Relaxed structures: MgPtPd2

In MgPtPd2, one Pd atom in 16 was replaced by Li, Zn or Au. All runs used one cell of 32 atoms, in which the atoms and the lattice relaxed.

MgPtPd2 (P4/mmm), relaxed in HSE03:
{"group": "P4/mmm", "cell": {"a": 3.995, "c": 3.821}, "sites": [["Mg", "1a", 0, 0, 0], ["Pd", "2e", 0, 0.5, 0.5], ["Pt", "1c", 0.5, 0.5, 0]]}

Li substituting for Pd in MgPtPd2 (P4/mmm), 1 in 16, relaxed in r2SCAN:
{"group": "Immm", "cell": {"a": 7.843, "b": 7.905, "c": 15.608}, "sites": [["Li", "2a", 0, 0, 0], ["Mg", "8l", 0, 0.2509, 0.3759], ["Mg", "8l", 0, 0.2531, 0.1269], ["Pd", "2b", 0, 0.5, 0.5], ["Pd", "2c", 0, 0, 0.5], ["Pd", "2d", 0, 0.5, 0], ["Pd", "4i", 0, 0, 0.2502], ["Pd", "4j", 0, 0.5, 0.2492], ["Pd", "8k", 0.25, 0.25, 0.25], ["Pd", "8n", 0.243, 0.2451, 0], ["Pt", "8m", 0.2457, 0, 0.1238], ["Pt", "8m", 0.2486, 0, 0.3762]]}

Li substituting for Pd in MgPtPd2 (P4/mmm), 1 in 16, relaxed in PBEsol:
{"group": "Immm", "cell": {"a": 7.811, "b": 7.862, "c": 15.486}, "sites": [["Li", "2a", 0, 0, 0], ["Mg", "8l", 0, 0.2505, 0.3757], ["Mg", "8l", 0, 0.2524, 0.1266], ["Pd", "2b", 0, 0.5, 0.5], ["Pd", "2c", 0, 0, 0.5], ["Pd", "2d", 0, 0.5, 0], ["Pd", "4i", 0, 0, 0.25], ["Pd", "4j", 0, 0.5, 0.2493], ["Pd", "8k", 0.25, 0.25, 0.25], ["Pd", "8n", 0.2442, 0.2458, 0], ["Pt", "8m", 0.2468, 0, 0.1239], ["Pt", "8m", 0.2491, 0, 0.3761]]}

Li substituting for Pd in MgPtPd2 (P4/mmm), 1 in 16, relaxed in HSE03:
{"group": "Immm", "cell": {"a": 7.89, "b": 7.957, "c": 15.474}, "sites": [["Li", "2a", 0, 0, 0], ["Mg", "8l", 0, 0.2516, 0.3759], ["Mg", "8l", 0, 0.2541, 0.1277], ["Pd", "2b", 0, 0.5, 0.5], ["Pd", "2c", 0, 0, 0.5], ["Pd", "2d", 0, 0.5, 0], ["Pd", "4i", 0, 0, 0.251], ["Pd", "4j", 0, 0.5, 0.2493], ["Pd", "8k", 0.25, 0.25, 0.25], ["Pd", "8n", 0.242, 0.2447, 0], ["Pt", "8m", 0.2442, 0, 0.124], ["Pt", "8m", 0.2485, 0, 0.3765]]}

Li substituting for Pd in MgPtPd2 (P4/mmm), 1 in 16, relaxed in HSE06:
{"group": "Immm", "cell": {"a": 7.892, "b": 7.956, "c": 15.447}, "sites": [["Li", "2a", 0, 0, 0], ["Mg", "8l", 0, 0.2518, 0.3759], ["Mg", "8l", 0, 0.2541, 0.1278], ["Pd", "2b", 0, 0.5, 0.5], ["Pd", "2c", 0, 0, 0.5], ["Pd", "2d", 0, 0.5, 0], ["Pd", "4i", 0, 0, 0.2512], ["Pd", "4j", 0, 0.5, 0.2492], ["Pd", "8k", 0.25, 0.25, 0.25], ["Pd", "8n", 0.2419, 0.2445, 0], ["Pt", "8m", 0.2438, 0, 0.1241], ["Pt", "8m", 0.2485, 0, 0.3765]]}

Zn substituting for Pd in MgPtPd2 (P4/mmm), 1 in 16, relaxed in r2SCAN:
{"group": "Immm", "cell": {"a": 7.77, "b": 7.948, "c": 15.681}, "sites": [["Mg", "8l", 0, 0.2527, 0.3767], ["Mg", "8l", 0, 0.2561, 0.1284], ["Pd", "2b", 0, 0.5, 0.5], ["Pd", "2c", 0, 0, 0.5], ["Pd", "2d", 0, 0.5, 0], ["Pd", "4i", 0, 0, 0.2518], ["Pd", "4j", 0, 0.5, 0.2515], ["Pd", "8k", 0.25, 0.25, 0.25], ["Pd", "8n", 0.2406, 0.2463, 0], ["Pt", "8m", 0.2414, 0, 0.1234], ["Pt", "8m", 0.2485, 0, 0.3759], ["Zn", "2a", 0, 0, 0]]}

Zn substituting for Pd in MgPtPd2 (P4/mmm), 1 in 16, relaxed in PBEsol:
{"group": "Immm", "cell": {"a": 7.742, "b": 7.899, "c": 15.558}, "sites": [["Mg", "8l", 0, 0.2445, 0.1281], ["Mg", "8l", 0, 0.2479, 0.3766], ["Pd", "2a", 0, 0, 0], ["Pd", "2b", 0, 0.5, 0.5], ["Pd", "2c", 0, 0, 0.5], ["Pd", "4i", 0, 0, 0.2514], ["Pd", "4j", 0, 0.5, 0.2514], ["Pd", "8k", 0.25, 0.25, 0.25], ["Pd", "8n", 0.2416, 0.2532, 0], ["Pt", "8m", 0.2426, 0.5, 0.1235], ["Pt", "8m", 0.2489, 0.5, 0.3757], ["Zn", "2d", 0, 0.5, 0]]}

Zn substituting for Pd in MgPtPd2 (P4/mmm), 1 in 16, relaxed in HSE03:
{"group": "Immm", "cell": {"a": 7.826, "b": 8.001, "c": 15.54}, "sites": [["Mg", "8l", 0, 0.2533, 0.3766], ["Mg", "8l", 0, 0.2573, 0.1294], ["Pd", "2b", 0, 0.5, 0.5], ["Pd", "2c", 0, 0, 0.5], ["Pd", "2d", 0, 0.5, 0], ["Pd", "4i", 0, 0, 0.2526], ["Pd", "4j", 0, 0.5, 0.2516], ["Pd", "8k", 0.25, 0.25, 0.25], ["Pd", "8n", 0.2399, 0.2461, 0], ["Pt", "8m", 0.24, 0, 0.1237], ["Pt", "8m", 0.2484, 0, 0.3761], ["Zn", "2a", 0, 0, 0]]}

Zn substituting for Pd in MgPtPd2 (P4/mmm), 1 in 16, relaxed in HSE06:
{"group": "Immm", "cell": {"a": 7.825, "b": 8.005, "c": 15.509}, "sites": [["Mg", "8l", 0, 0.2426, 0.1295], ["Mg", "8l", 0, 0.2465, 0.3766], ["Pd", "2a", 0, 0, 0], ["Pd", "2b", 0, 0.5, 0.5], ["Pd", "2c", 0, 0, 0.5], ["Pd", "4i", 0, 0, 0.2516], ["Pd", "4j", 0, 0.5, 0.2528], ["Pd", "8k", 0.25, 0.25, 0.25], ["Pd", "8n", 0.2398, 0.2541, 0], ["Pt", "8m", 0.2396, 0.5, 0.1238], ["Pt", "8m", 0.2483, 0.5, 0.3762], ["Zn", "2d", 0, 0.5, 0]]}

Au substituting for Pd in MgPtPd2 (P4/mmm), 1 in 16, relaxed in r2SCAN:
{"group": "Immm", "cell": {"a": 7.917, "b": 7.939, "c": 15.541}, "sites": [["Au", "2d", 0, 0.5, 0], ["Mg", "8l", 0, 0.2476, 0.1263], ["Mg", "8l", 0, 0.2503, 0.3751], ["Pd", "2a", 0, 0, 0], ["Pd", "2b", 0, 0.5, 0.5], ["Pd", "2c", 0, 0, 0.5], ["Pd", "4i", 0, 0, 0.2501], ["Pd", "4j", 0, 0.5, 0.2503], ["Pd", "8k", 0.25, 0.25, 0.25], ["Pd", "8n", 0.2493, 0.2508, 0.5], ["Pt", "8m", 0.2481, 0, 0.3743], ["Pt", "8m", 0.2499, 0.5, 0.375]]}

Au substituting for Pd in MgPtPd2 (P4/mmm), 1 in 16, relaxed in PBEsol:
{"group": "Immm", "cell": {"a": 7.866, "b": 7.892, "c": 15.454}, "sites": [["Au", "2a", 0, 0, 0], ["Mg", "8l", 0, 0.2496, 0.375], ["Mg", "8l", 0, 0.2522, 0.1262], ["Pd", "2b", 0, 0.5, 0.5], ["Pd", "2c", 0, 0, 0.5], ["Pd", "2d", 0, 0.5, 0], ["Pd", "4i", 0, 0, 0.2502], ["Pd", "4j", 0, 0.5, 0.2502], ["Pd", "8k", 0.25, 0.25, 0.25], ["Pd", "8n", 0.2491, 0.2491, 0.5], ["Pt", "8m", 0.2481, 0.5, 0.3744], ["Pt", "8m", 0.2498, 0, 0.3749]]}

Au substituting for Pd in MgPtPd2 (P4/mmm), 1 in 16, relaxed in HSE03:
{"group": "Immm", "cell": {"a": 7.975, "b": 8.002, "c": 15.368}, "sites": [["Au", "2d", 0, 0.5, 0], ["Mg", "8l", 0, 0.247, 0.1268], ["Mg", "8l", 0, 0.2501, 0.3751], ["Pd", "2a", 0, 0, 0], ["Pd", "2b", 0, 0.5, 0.5], ["Pd", "2c", 0, 0, 0.5], ["Pd", "4i", 0, 0, 0.25], ["Pd", "4j", 0, 0.5, 0.2503], ["Pd", "8k", 0.25, 0.25, 0.25], ["Pd", "8n", 0.2498, 0.2496, 0], ["Pt", "8m", 0.2482, 0, 0.3742], ["Pt", "8m", 0.2498, 0.5, 0.3751]]}

Au substituting for Pd in MgPtPd2 (P4/mmm), 1 in 16, relaxed in HSE06:
{"group": "Immm", "cell": {"a": 7.973, "b": 8.001, "c": 15.348}, "sites": [["Au", "2a", 0, 0, 0], ["Mg", "8l", 0, 0.2499, 0.3751], ["Mg", "8l", 0, 0.253, 0.1268], ["Pd", "2b", 0, 0.5, 0.5], ["Pd", "2c", 0, 0, 0.5], ["Pd", "2d", 0, 0.5, 0], ["Pd", "4i", 0, 0, 0.2503], ["Pd", "4j", 0, 0.5, 0.2499], ["Pd", "8k", 0.25, 0.25, 0.25], ["Pd", "8n", 0.2496, 0.2504, 0], ["Pt", "8m", 0.2482, 0.5, 0.3742], ["Pt", "8m", 0.2498, 0, 0.3751]]}
